Magnetic moments of Sc3Co2Ge2Si (Cmcm)

The starting structure is that of Sc3Ni2Si3 (Cmcm), with Ni replaced by Co, and the Si on one of its sites replaced by Ge.

VASP relaxed the atoms and the lattice in PBE, with PBE PAW potentials (Si, Sc_sv, Co, Ge_d), a 520 eV cutoff, Gaussian smearing of 0.1 eV and 7×7×2 k-points along the computed cell's own vectors. The spins are collinear and spin–orbit coupling is left out, so no moment has an orbital part. An atom's moment is the part within a sphere round it, so the atoms' moments needn't add up to the cell's.

Computing times, on virtual CPUs of a shared Intel Xeon server
Method | k-points | Work | Runs | Total CPU time
PBE (VASP) | 7×7×2 | 1 cell of 16 atoms, relaxed | 6 | 3.7 h
A total includes any relaxation, mostly from another method's geometry, and further runs for band edges, spin states, other properties or references, whose cells and meshes can differ.

The PBE formation energy is against the pure elements, each relaxed by the same method, and has no fitted corrections. In a test on known compounds, such values lay typically 0.05 eV per atom from measured enthalpies, and over 0.18 in one case of ten. It doesn't show whether the crystal is stable against other compounds.

The crystal is orthorhombic, Cmcm (No. 63), with a = 4.027 Å, b = 9.830 Å, c = 13.237 Å. These and the sites are of the conventional cell, and the computed one has 16 atoms.

Element | Site | Position | Spin moment in PBE (μB)
Si | 4c | 0, 0.6591, 1/4 | 0.00
Sc | 8f | 0, 0.0803, 0.1128 | 0.00
Sc | 4c | 0, 0.3551, 1/4 | 0.00
Co | 8f | 0, 0.2103, 0.6020 | 0.00
Ge | 8f | 0, 0.3749, 0.0391 | 0.00

Net spin moment of the 16-atom cell: PBE gives 0.00 μB
Formation energy: PBE gives −0.744 eV/atom
Volume: PBE gives 16.38 Å³ per atom

In PBE the state given has no atom with a moment of 0.1 μB or more, and no gap or one of under 0.1 eV. Its spins started with sizes of 2.5 μB on Co. The crystal was first relaxed from a start with parallel spins, and two other patterns of signs were then tried at that geometry. Both ended with much the same moments as the first. An order that wasn't tried may lie lower. The relaxation kept the symmetry of the atoms and their starting spins. Any distortions of under 0.02 Å were then averaged out.